Relaxed structures: Cd2Zn2S3Se

Biaxial strain was applied to Cd2Zn2S3Se in the (0001) plane. Positive strain is tensile. Indices refer to the conventional cell of the ordered crystal (P3m1). The atoms and the rest of the lattice relaxed, so that the only stress is the imposed one.

Cd2Zn2S3Se (P3m1), +0.5% biaxial strain in the (0001) plane, relaxed in PBEsol:
{"group": "P3m1", "cell": {"a": 4.003, "c": 26.284}, "sites": [["Cd", "1a", 0, 0, 0.0176], ["Cd", "1a", 0, 0, 0.4899], ["Cd", "1b", "1/3", "2/3", 0.7439], ["Cd", "1c", "2/3", "1/3", 0.8751], ["S", "1a", 0, 0, 0.1129], ["S", "1b", "1/3", "2/3", 0.2268], ["S", "1b", "1/3", "2/3", 0.4542], ["S", "1b", "1/3", "2/3", 0.8392], ["S", "1c", "2/3", "1/3", 0.3411], ["S", "1c", "2/3", "1/3", 0.7082], ["Se", "1a", 0, 0, 0.5895], ["Se", "1c", "2/3", "1/3", 0.9743], ["Zn", "1b", "1/3", "2/3", 0.1384], ["Zn", "1b", "1/3", "2/3", 0.3662], ["Zn", "1c", "2/3", "1/3", 0.2526], ["Zn", "1c", "2/3", "1/3", 0.6204]]}

Cd2Zn2S3Se (P3m1), +1% biaxial strain in the (0001) plane, relaxed in PBEsol:
{"group": "P3m1", "cell": {"a": 4.022, "c": 26.187}, "sites": [["Cd", "1a", 0, 0, 0.0173], ["Cd", "1a", 0, 0, 0.4897], ["Cd", "1b", "1/3", "2/3", 0.7436], ["Cd", "1c", "2/3", "1/3", 0.8748], ["S", "1a", 0, 0, 0.113], ["S", "1b", "1/3", "2/3", 0.2269], ["S", "1b", "1/3", "2/3", 0.4545], ["S", "1b", "1/3", "2/3", 0.8394], ["S", "1c", "2/3", "1/3", 0.3413], ["S", "1c", "2/3", "1/3", 0.7085], ["Se", "1a", 0, 0, 0.5898], ["Se", "1c", "2/3", "1/3", 0.9745], ["Zn", "1b", "1/3", "2/3", 0.1382], ["Zn", "1b", "1/3", "2/3", 0.3661], ["Zn", "1c", "2/3", "1/3", 0.2525], ["Zn", "1c", "2/3", "1/3", 0.6203]]}

Cd2Zn2S3Se (P3m1), +1.5% biaxial strain in the (0001) plane, relaxed in PBEsol:
{"group": "P3m1", "cell": {"a": 4.042, "c": 26.09}, "sites": [["Cd", "1a", 0, 0, 0.0169], ["Cd", "1a", 0, 0, 0.4895], ["Cd", "1b", "1/3", "2/3", 0.7434], ["Cd", "1c", "2/3", "1/3", 0.8744], ["S", "1a", 0, 0, 0.1131], ["S", "1b", "1/3", "2/3", 0.2271], ["S", "1b", "1/3", "2/3", 0.4548], ["S", "1b", "1/3", "2/3", 0.8396], ["S", "1c", "2/3", "1/3", 0.3415], ["S", "1c", "2/3", "1/3", 0.7088], ["Se", "1a", 0, 0, 0.59], ["Se", "1c", "2/3", "1/3", 0.9746], ["Zn", "1b", "1/3", "2/3", 0.138], ["Zn", "1b", "1/3", "2/3", 0.3661], ["Zn", "1c", "2/3", "1/3", 0.2524], ["Zn", "1c", "2/3", "1/3", 0.6202]]}

Cd2Zn2S3Se (P3m1), +1.5% biaxial strain in the (0001) plane, other dimensions held, relaxed in PBEsol:
{"group": "P3m1", "cell": {"a": 4.042, "c": 26.382}, "sites": [["Cd", "1a", 0, 0, 0.017], ["Cd", "1a", 0, 0, 0.4898], ["Cd", "1b", "1/3", "2/3", 0.7437], ["Cd", "1c", "2/3", "1/3", 0.8748], ["S", "1a", 0, 0, 0.1127], ["S", "1b", "1/3", "2/3", 0.2267], ["S", "1b", "1/3", "2/3", 0.4546], ["S", "1b", "1/3", "2/3", 0.8394], ["S", "1c", "2/3", "1/3", 0.3412], ["S", "1c", "2/3", "1/3", 0.7085], ["Se", "1a", 0, 0, 0.5898], ["Se", "1c", "2/3", "1/3", 0.9744], ["Zn", "1b", "1/3", "2/3", 0.1383], ["Zn", "1b", "1/3", "2/3", 0.3664], ["Zn", "1c", "2/3", "1/3", 0.2526], ["Zn", "1c", "2/3", "1/3", 0.6205]]}
